Relaxed structures: UFe5Si3

In UFe5Si3, every Fe atom was replaced by Co or Ni. Each began in the structure of UFe5Si3, and the atoms and the lattice relaxed within its symmetry.

UCo5Si3 (P4/mmm), spin-polarized, relaxed in r2SCAN (doubtful):
{"group": "P4/mmm", "cell": {"a": 3.897, "c": 7.638}, "sites": [["Co", "1d", 0.5, 0.5, 0.5], ["Co", "4i", 0, 0.5, 0.322], ["Si", "1b", 0, 0, 0.5], ["Si", "2h", 0.5, 0.5, 0.1616], ["U", "1a", 0, 0, 0]]}

UNi5Si3 (P4/mmm), spin-polarized, relaxed in r2SCAN (doubtful):
{"group": "P4/mmm", "cell": {"a": 3.924, "c": 7.625}, "sites": [["Ni", "1d", 0.5, 0.5, 0.5], ["Ni", "4i", 0, 0.5, 0.3194], ["Si", "1b", 0, 0, 0.5], ["Si", "2h", 0.5, 0.5, 0.163], ["U", "1a", 0, 0, 0]]}
